Mo2MnNi2Al10 (Cm)

The starting structure is that of MoAl4 (Cm), with the Mo on one of its sites replaced by Mn, and the Al on one of its sites replaced by Ni.

VASP relaxed the atoms and the lattice in PBE, with PBE PAW potentials (Al, Mn_pv, Ni_pv, Mo_pv), a 520 eV cutoff, Gaussian smearing of 0.1 eV and 6×6×5 k-points along the computed cell's own vectors. The spins are collinear and spin–orbit coupling is left out, so no moment has an orbital part. An atom's moment is the part within a sphere round it, so the atoms' moments needn't add up to the cell's. In a test, such moments on V to Ni lay typically 0.2 to 0.4 μB from measured ordered moments.

Computing times, on virtual CPUs of a shared Intel Xeon server
Method | k-points | Work | Runs | Total CPU time
PBE (VASP) | 6×6×5 | 1 cell of 15 atoms, relaxed | 28 | 14 h
A total includes any relaxation, mostly from another method's geometry, and further runs for band edges, spin states, other properties or references, whose cells and meshes can differ.

The atoms moved far, or the cell changed much in shape, as it relaxed. So its bonds may not be those of the starting structure. The PBE formation energy is against the pure elements, each relaxed by the same method, and has no fitted corrections. In a test on known compounds, such values lay typically 0.05 eV per atom from measured enthalpies, and over 0.18 in one case of ten. It doesn't show whether the crystal is stable against other compounds.

Property | Method and value
Net spin moment of the 15-atom cell | PBE gives 3.34 μB
Formation energy | PBE gives −0.220 eV/atom
Volume | PBE gives 14.89 Å³ per atom

In PBE the state given has parallel spins, and no gap or one of under 0.1 eV. Its spins started with sizes of 4 μB on Mn and 1.5 μB on Ni. The crystal was relaxed from a start with parallel spins. No other order was tried, so the true one is left open. The relaxation kept the symmetry of the atoms and their starting spins. Any distortions of under 0.02 Å were then averaged out.

The crystal is monoclinic (Cm). Its 15-atom cell in extended XYZ format, in Å:
15
Lattice="2.5727 -8.634 0.0515 2.5727 8.634 0.0515 -0.7845 0 5.0107" pbc="T T T"
Al 1.052 0 3.157
Al 2.484 0 0.847
Al 3.835 -1.492 2.63
Al 3.835 1.492 2.63
Al 0.364 -2.137 4.558
Al 0.364 2.137 4.558
Al 3 -3.969 3.362
Al 3 3.969 3.362
Al 2.379 -4.412 0.849
Al 2.379 4.412 0.849
Mn -0.052 0 0.7
Ni 3.717 -2.174 0.09
Ni 3.717 2.174 0.09
Mo 1.315 -2.338 2.11
Mo 1.315 2.338 2.11

Spin moments in μB, in the same order of atoms:
PBE: −0.01 −0.02 −0.01 −0.01 0.00 0.00 0.00 0.00 0.00 0.00 2.93 0.15 0.15 0.09 0.09